Relaxed structures: LuBrI2

Biaxial strain was applied to LuBrI2 in the (010) plane. Positive strain is tensile. Indices refer to the conventional cell of the ordered crystal (P21/m). The atoms and the rest of the lattice relaxed, so that the only stress is the imposed one.

LuBrI2 (P21/m), relaxed in r2SCAN+D3(BJ):
{"group": "P2_1/m", "cell": {"a": 8.201, "b": 3.915, "c": 9.816, "beta": 110.89}, "sites": [["Br", "2e", 0.1862, 0.25, 0.5561], ["I", "2e", 0.1391, 0.75, 0.8668], ["I", "2e", 0.3621, 0.25, 0.273], ["Lu", "2e", 0.1121, 0.75, 0.3297]]}

LuBrI2 (P21/m), relaxed in rVV10:
{"group": "P2_1/m", "cell": {"a": 7.99, "b": 3.955, "c": 9.701, "beta": 108.46}, "sites": [["Br", "2e", 0.1903, 0.25, 0.5511], ["I", "2e", 0.1445, 0.75, 0.8697], ["I", "2e", 0.3716, 0.25, 0.2573], ["Lu", "2e", 0.1135, 0.75, 0.3211]]}

LuBrI2 (P21/m), relaxed in HSE06+D3(BJ):
{"group": "P2_1/m", "cell": {"a": 7.836, "b": 3.897, "c": 9.408, "beta": 107.82}, "sites": [["Br", "2e", 0.189, 0.25, 0.5516], ["I", "2e", 0.1415, 0.75, 0.8716], ["I", "2e", 0.3764, 0.25, 0.2563], ["Lu", "2e", 0.1162, 0.75, 0.3197]]}

LuBrI2 (P21/m), -1.5% biaxial strain in the (010) plane, relaxed in r2SCAN+D3(BJ):
{"group": "P2_1/m", "cell": {"a": 8.082, "b": 3.929, "c": 9.663, "beta": 110.8}, "sites": [["Br", "2e", 0.1873, 0.25, 0.5569], ["I", "2e", 0.1419, 0.75, 0.8706], ["I", "2e", 0.3665, 0.25, 0.2712], ["Lu", "2e", 0.1127, 0.75, 0.3276]]}

LuBrI2 (P21/m), -1.5% biaxial strain in the (010) plane, relaxed in rVV10:
{"group": "P2_1/m", "cell": {"a": 7.793, "b": 3.968, "c": 9.551, "beta": 106.61}, "sites": [["Br", "2e", 0.1922, 0.25, 0.5471], ["I", "2e", 0.1447, 0.75, 0.8697], ["I", "2e", 0.3786, 0.25, 0.247], ["Lu", "2e", 0.1158, 0.75, 0.3163]]}

LuBrI2 (P21/m), -1.5% biaxial strain in the (010) plane, relaxed in HSE06+D3(BJ):
{"group": "P2_1/m", "cell": {"a": 7.719, "b": 3.915, "c": 9.262, "beta": 107.86}, "sites": [["Br", "2e", 0.1898, 0.25, 0.5521], ["I", "2e", 0.1449, 0.75, 0.8754], ["I", "2e", 0.3812, 0.25, 0.2553], ["Lu", "2e", 0.117, 0.75, 0.3173]]}

LuBrI2 (P21/m), -0.75% biaxial strain in the (010) plane, relaxed in r2SCAN+D3(BJ):
{"group": "P2_1/m", "cell": {"a": 8.143, "b": 3.922, "c": 9.737, "beta": 110.8}, "sites": [["Br", "2e", 0.1867, 0.25, 0.5565], ["I", "2e", 0.1402, 0.75, 0.8687], ["I", "2e", 0.3644, 0.25, 0.272], ["Lu", "2e", 0.1125, 0.75, 0.3286]]}

LuBrI2 (P21/m), -0.75% biaxial strain in the (010) plane, relaxed in rVV10:
{"group": "P2_1/m", "cell": {"a": 7.852, "b": 3.959, "c": 9.624, "beta": 106.61}, "sites": [["Br", "2e", 0.1917, 0.25, 0.5468], ["I", "2e", 0.1433, 0.75, 0.8679], ["I", "2e", 0.3763, 0.25, 0.2475], ["Lu", "2e", 0.1155, 0.75, 0.3173]]}

LuBrI2 (P21/m), -0.75% biaxial strain in the (010) plane, relaxed in HSE06+D3(BJ):
{"group": "P2_1/m", "cell": {"a": 7.778, "b": 3.905, "c": 9.333, "beta": 107.86}, "sites": [["Br", "2e", 0.1895, 0.25, 0.5518], ["I", "2e", 0.1433, 0.75, 0.8735], ["I", "2e", 0.3788, 0.25, 0.2557], ["Lu", "2e", 0.1166, 0.75, 0.3184]]}

LuBrI2 (P21/m), +0.75% biaxial strain in the (010) plane, relaxed in r2SCAN+D3(BJ):
{"group": "P2_1/m", "cell": {"a": 8.266, "b": 3.91, "c": 9.884, "beta": 110.8}, "sites": [["Br", "2e", 0.1852, 0.25, 0.5557], ["I", "2e", 0.1366, 0.75, 0.8648], ["I", "2e", 0.3605, 0.25, 0.2741], ["Lu", "2e", 0.1121, 0.75, 0.3307]]}

LuBrI2 (P21/m), +0.75% biaxial strain in the (010) plane, relaxed in rVV10:
{"group": "P2_1/m", "cell": {"a": 7.971, "b": 3.943, "c": 9.769, "beta": 106.61}, "sites": [["Br", "2e", 0.1905, 0.25, 0.5459], ["I", "2e", 0.1402, 0.75, 0.8641], ["I", "2e", 0.3719, 0.25, 0.2488], ["Lu", "2e", 0.115, 0.75, 0.3194]]}

LuBrI2 (P21/m), +0.75% biaxial strain in the (010) plane, relaxed in HSE06+D3(BJ):
{"group": "P2_1/m", "cell": {"a": 7.895, "b": 3.89, "c": 9.474, "beta": 107.86}, "sites": [["Br", "2e", 0.1886, 0.25, 0.5515], ["I", "2e", 0.14, 0.75, 0.8699], ["I", "2e", 0.3742, 0.25, 0.257], ["Lu", "2e", 0.1159, 0.75, 0.3208]]}

LuBrI2 (P21/m), +1.5% biaxial strain in the (010) plane, relaxed in r2SCAN+D3(BJ):
{"group": "P2_1/m", "cell": {"a": 8.328, "b": 3.905, "c": 9.958, "beta": 110.8}, "sites": [["Br", "2e", 0.1844, 0.25, 0.5553], ["I", "2e", 0.1349, 0.75, 0.8627], ["I", "2e", 0.3585, 0.25, 0.2753], ["Lu", "2e", 0.112, 0.75, 0.3318]]}

LuBrI2 (P21/m), +1.5% biaxial strain in the (010) plane, relaxed in rVV10:
{"group": "P2_1/m", "cell": {"a": 8.03, "b": 3.936, "c": 9.842, "beta": 106.61}, "sites": [["Br", "2e", 0.1897, 0.25, 0.5457], ["I", "2e", 0.1386, 0.75, 0.8623], ["I", "2e", 0.3697, 0.25, 0.2498], ["Lu", "2e", 0.1148, 0.75, 0.3205]]}

LuBrI2 (P21/m), +1.5% biaxial strain in the (010) plane, relaxed in HSE06+D3(BJ):
{"group": "P2_1/m", "cell": {"a": 7.954, "b": 3.884, "c": 9.544, "beta": 107.86}, "sites": [["Br", "2e", 0.1879, 0.25, 0.551], ["I", "2e", 0.1385, 0.75, 0.868], ["I", "2e", 0.3718, 0.25, 0.2577], ["Lu", "2e", 0.1156, 0.75, 0.3219]]}

LuBrI2 (P21/m), +1.5% biaxial strain in the (010) plane, other dimensions held, relaxed in r2SCAN+D3(BJ):
{"group": "P2_1/m", "cell": {"a": 8.328, "b": 3.915, "c": 9.958, "beta": 110.8}, "sites": [["Br", "2e", 0.1842, 0.25, 0.5553], ["I", "2e", 0.1346, 0.75, 0.8625], ["I", "2e", 0.3585, 0.25, 0.2756], ["Lu", "2e", 0.1119, 0.75, 0.3319]]}

LuBrI2 (P21/m), +1.5% biaxial strain in the (010) plane, other dimensions held, relaxed in rVV10:
{"group": "P2_1/m", "cell": {"a": 8.03, "b": 3.95, "c": 9.842, "beta": 106.61}, "sites": [["Br", "2e", 0.1894, 0.25, 0.5457], ["I", "2e", 0.1383, 0.75, 0.8621], ["I", "2e", 0.3695, 0.25, 0.2502], ["Lu", "2e", 0.1146, 0.75, 0.3207]]}

LuBrI2 (P21/m), +1.5% biaxial strain in the (010) plane, other dimensions held, relaxed in HSE06+D3(BJ):
{"group": "P2_1/m", "cell": {"a": 7.954, "b": 3.897, "c": 9.544, "beta": 107.86}, "sites": [["Br", "2e", 0.1876, 0.25, 0.551], ["I", "2e", 0.1381, 0.75, 0.8677], ["I", "2e", 0.3717, 0.25, 0.2581], ["Lu", "2e", 0.1156, 0.75, 0.322]]}
